Relaxed structures: Nb5C2N3

In Nb5C2N3, one Nb atom in 15 (site 3 of 5) was replaced by Ti, Hf or Ta. All runs used one cell of 30 atoms, in which the atoms and the lattice relaxed.

Nb5C2N3 (Cm), relaxed in PBE:
{"group": "Cm", "cell": {"a": 7.742, "b": 2.999, "c": 10.052, "beta": 106.73}, "sites": [["C", "2a", 0.2012, 0, 0.4667], ["C", "2a", 0.3023, 0.5, 0.8688], ["N", "2a", 0.1002, 0.5, 0.0679], ["N", "2a", 0.3983, 0, 0.2646], ["N", "2a", 0.4976, 0.5, 0.6651], ["Nb", "2a", 0.0006, 0.5, 0.8341], ["Nb", "2a", 0.0996, 0, 0.2337], ["Nb", "2a", 0.2, 0.5, 0.6328], ["Nb", "2a", 0.3014, 0, 0.0331], ["Nb", "2a", 0.3988, 0.5, 0.4332]]}

Ti substituting for Nb (site 3 of 5) in Nb5C2N3 (Cm), 1 in 15, relaxed in PBE:
30
Lattice="-3.8614 -4.4947 -0.043 3.8614 -4.4947 0.043 -2.9693 0 9.575" pbc="T T T"
Nb 2.229 -5.995 0.347
Nb -1.633 -4.495 0.306
Nb 2.229 -2.994 0.347
N 0.567 -7.493 0.664
N 0.57 -4.495 0.661
N 0.567 -1.496 0.664
Nb -3.808 -4.495 2.224
Nb 0.075 -5.995 2.252
Nb 0.075 -2.995 2.252
N -1.573 -7.492 2.528
N -1.574 -4.495 2.528
N -1.573 -1.497 2.528
Nb -2.07 -5.995 4.139
Nb -2.07 -2.994 4.139
Ti 1.788 -4.495 4.18
C -3.698 -4.495 4.45
C 0.176 -5.99 4.486
C 0.176 -2.999 4.486
Nb -4.195 -5.988 6.029
Nb -4.195 -3.002 6.029
Nb -0.315 -4.495 6.055
N -1.988 -5.994 6.361
N 1.87 -4.495 6.401
N -1.988 -2.996 6.361
Nb -2.47 -7.495 7.983
Nb -2.468 -4.495 7.98
Nb -2.47 -1.495 7.983
C -4.106 -5.992 8.299
C -0.241 -4.495 8.344
C -4.106 -2.997 8.299

Ti substituting for Nb (site 3 of 5) in Nb5C2N3 (Cm), 1 in 15, relaxed in r2SCAN:
30
Lattice="-3.8523 -4.4866 -0.0451 3.8523 -4.4866 0.0451 -2.9568 0 9.5526" pbc="T T T"
Nb 2.225 -5.985 0.348
Nb -1.628 -4.487 0.305
Nb 2.225 -2.989 0.348
N 0.565 -7.48 0.665
N 0.569 -4.487 0.662
N 0.565 -1.493 0.665
Nb 0.074 -5.985 2.246
Nb -3.799 -4.487 2.218
Nb 0.074 -2.988 2.246
N -1.57 -7.48 2.521
N -1.57 -4.487 2.52
N -1.57 -1.494 2.521
Nb -2.066 -5.981 4.127
Nb -2.066 -2.992 4.127
Ti 1.779 -4.487 4.167
C -3.689 -4.487 4.44
C 0.18 -5.979 4.478
C 0.18 -2.994 4.478
Nb -4.179 -5.977 6.016
Nb -0.309 -4.487 6.042
Nb -4.179 -2.996 6.016
N -1.979 -5.983 6.344
N -1.979 -2.99 6.344
N 1.87 -4.487 6.385
Nb -2.459 -7.481 7.965
Nb -2.456 -4.487 7.962
Nb -2.459 -1.492 7.965
C -4.09 -5.981 8.279
C -0.234 -4.487 8.327
C -4.09 -2.992 8.279

Hf substituting for Nb (site 3 of 5) in Nb5C2N3 (Cm), 1 in 15, relaxed in PBE:
30
Lattice="-3.8801 -4.5135 -0.0421 3.8801 -4.5135 0.0421 -2.9863 0 9.6141" pbc="T T T"
Nb 2.24 -6.021 0.341
Nb -1.636 -4.514 0.301
Nb 2.24 -3.006 0.341
N 0.571 -7.524 0.655
N 0.57 -4.514 0.662
N 0.571 -1.503 0.655
Nb 0.061 -6.032 2.239
Nb -3.8 -4.514 2.203
Nb 0.061 -2.996 2.239
N -1.573 -7.511 2.507
N -1.574 -4.514 2.531
N -1.573 -1.516 2.507
Nb -2.084 -6 4.156
Hf 1.802 -4.514 4.193
Nb -2.084 -3.027 4.156
C 0.136 -6.046 4.515
C -3.682 -4.514 4.475
C 0.136 -2.981 4.515
Nb -4.203 -6.024 6.075
Nb -0.346 -4.514 6.107
Nb -4.203 -3.003 6.075
N -1.999 -6.022 6.396
N -1.999 -3.005 6.396
N 1.873 -4.514 6.463
Nb -2.483 -7.529 8.021
Nb -2.485 -4.514 8.022
Nb -2.483 -1.498 8.021
C -4.124 -6.02 8.34
C -4.124 -3.008 8.34
C -0.245 -4.514 8.385

Hf substituting for Nb (site 3 of 5) in Nb5C2N3 (Cm), 1 in 15, relaxed in r2SCAN:
30
Lattice="-3.8705 -4.5049 -0.0441 3.8705 -4.5049 0.0441 -2.9738 0 9.5915" pbc="T T T"
Nb 2.236 -6.01 0.342
Nb -1.63 -4.505 0.299
Nb 2.236 -3 0.342
N 0.57 -7.51 0.656
N 0.569 -4.505 0.663
N 0.57 -1.5 0.656
Nb 0.06 -6.021 2.233
Nb -3.79 -4.505 2.197
Nb 0.06 -2.989 2.233
N -1.571 -7.499 2.502
N -1.57 -4.505 2.523
N -1.571 -1.511 2.502
Nb -2.08 -5.984 4.144
Nb -2.08 -3.025 4.144
Hf 1.795 -4.505 4.181
C 0.141 -6.034 4.507
C -3.675 -4.505 4.465
C 0.141 -2.976 4.507
Nb -4.185 -6.013 6.062
Nb -0.34 -4.505 6.093
Nb -4.185 -2.997 6.062
N -1.99 -6.011 6.379
N 1.873 -4.505 6.443
N -1.99 -2.999 6.379
Nb -2.471 -7.515 8.002
Nb -2.473 -4.505 8.004
Nb -2.471 -1.494 8.002
C -4.108 -6.008 8.32
C -4.108 -3.002 8.32
C -0.239 -4.505 8.367

Ta substituting for Nb (site 3 of 5) in Nb5C2N3 (Cm), 1 in 15, relaxed in PBE:
30
Lattice="-3.8716 -4.4982 -0.0372 3.8716 -4.4982 0.0372 -2.9918 0 9.596" pbc="T T T"
Nb 2.236 -5.997 0.34
Nb -1.635 -4.498 0.302
Nb 2.236 -2.999 0.34
N 0.573 -7.496 0.659
N 0.573 -4.498 0.659
N 0.573 -1.5 0.659
Nb 0.071 -5.997 2.249
Nb -3.796 -4.498 2.211
Nb 0.071 -2.999 2.249
N -1.58 -7.508 2.539
N -1.578 -4.498 2.532
N -1.58 -1.488 2.539
Nb -2.078 -5.996 4.152
Ta 1.791 -4.498 4.187
Nb -2.078 -3.001 4.152
C 0.166 -5.992 4.495
C -3.719 -4.498 4.452
C 0.166 -3.004 4.495
Nb -4.216 -6 6.049
Nb -4.216 -2.996 6.049
Nb -0.349 -4.498 6.088
N -2.009 -5.998 6.382
N 1.86 -4.498 6.407
N -2.009 -2.999 6.382
Nb -2.491 -7.497 8.003
Nb -2.491 -4.498 8.005
Nb -2.491 -1.499 8.003
C -4.13 -5.998 8.322
C -4.13 -2.998 8.322
C -0.258 -4.498 8.361

Ta substituting for Nb (site 3 of 5) in Nb5C2N3 (Cm), 1 in 15, relaxed in r2SCAN:
30
Lattice="-3.8621 -4.4899 -0.0385 3.8621 -4.4899 0.0385 -2.9809 0 9.5727" pbc="T T T"
Nb 2.232 -5.986 0.341
Nb -1.629 -4.49 0.301
Nb 2.232 -2.994 0.341
N 0.572 -7.483 0.659
N 0.571 -4.49 0.659
N 0.572 -1.497 0.659
Nb 0.071 -5.986 2.244
Nb -3.787 -4.49 2.205
Nb 0.071 -2.994 2.244
N -1.576 -7.496 2.532
N -1.574 -4.49 2.524
N -1.576 -1.484 2.532
Nb -2.074 -5.985 4.14
Nb -2.074 -2.995 4.14
Ta 1.785 -4.49 4.176
C -3.71 -4.49 4.441
C 0.17 -5.98 4.485
C 0.17 -3 4.485
Nb -4.204 -5.989 6.032
Nb -4.204 -2.991 6.032
Nb -0.345 -4.49 6.073
N -2.002 -5.986 6.366
N 1.858 -4.49 6.389
N -2.002 -2.993 6.366
Nb -2.481 -7.484 7.985
Nb -2.481 -4.49 7.986
Nb -2.481 -1.496 7.985
C -4.115 -5.987 8.301
C -0.253 -4.49 8.342
C -4.115 -2.993 8.301
